Computed properties of Re2MoSe2Te4 (P3m1)

This crystal was modelled from W2MoSe2Te4 (P3m1) by replacing W by Re.

rVV10: plane-wave DFT (our DFT code), gave the structure
HSE06: hybrid DFT (our DFT code), at the rVV10 geometry
r2SCAN+rVV10: meta-GGA DFT (VASP), at the rVV10 geometry

Computing times, on virtual CPUs of a shared AMD EPYC server
Method | k-points | One run
rVV10 (our DFT code) | 10×10×2 | 1.6 min on 1 CPU
r2SCAN+rVV10 (VASP) | 10×10×2 | not given
TASK (VASP) | 10×10×2 | not given
HSE06 (our DFT code) | 10×10×2 | 84 s on 16 CPUs
One run is the wall time to compute the 9-atom cell from scratch, at fixed geometry with those k-points, plus any analysis of its bands, orbitals and charges, which differs between methods.

A machine-learned potential finds that this structure, once disturbed, distorts and gains at least 60 meV per atom. HSE06 tends to make a metal's bands too wide and its moments too large, so a GGA is often nearer to measurement. The density of states is a broadened average over interpolated bands, and can be 20% or more from the value at the Fermi level itself. Bulk Re2MoSe2Te4 was computed with parallel spins. At its relaxed geometry under rVV10, one antiparallel start ends within 15 meV per magnetic atom, so the true order is left open. The geometry comes from the rVV10 functional, which tends to make lattice constants too large, by up to about 3%.

The crystal is trigonal (P3m1). Its primitive cell in extended XYZ format, in Å:
9
Lattice="3.5775 0 0 -1.7888 3.0982 0 0 0 20.8581" pbc="T T T"
Se 0 2.065 5.71
Se 0 2.065 8.784
Mo 0 2.065 13.895
Te 0 0 12.063
Te 0 0 15.729
Te 0 2.065 1.872
Te 0 2.065 19.162
Re 0 0 0.087
Re 0 0 7.247

In rVV10 it is unstable against its elements.

Property | rVV10 | HSE06 | r2SCAN+rVV10
Formation energy (eV/atom) | 0.052 | n/a | n/a
Spin moment per atom (μB) | 0.11 | 0.20 | 0.19
Volume per atom (Å³) | 25.69 | n/a | n/a
Density of states at E_F (states/eV per atom) | 0.62 | 0.30 | 0.39

It has no band gap in rVV10, and the states at the Fermi level are mainly Re d. It has none in HSE06 either. The hybrid HISS in our DFT code has no result, as its electronic state failed the program's own checks.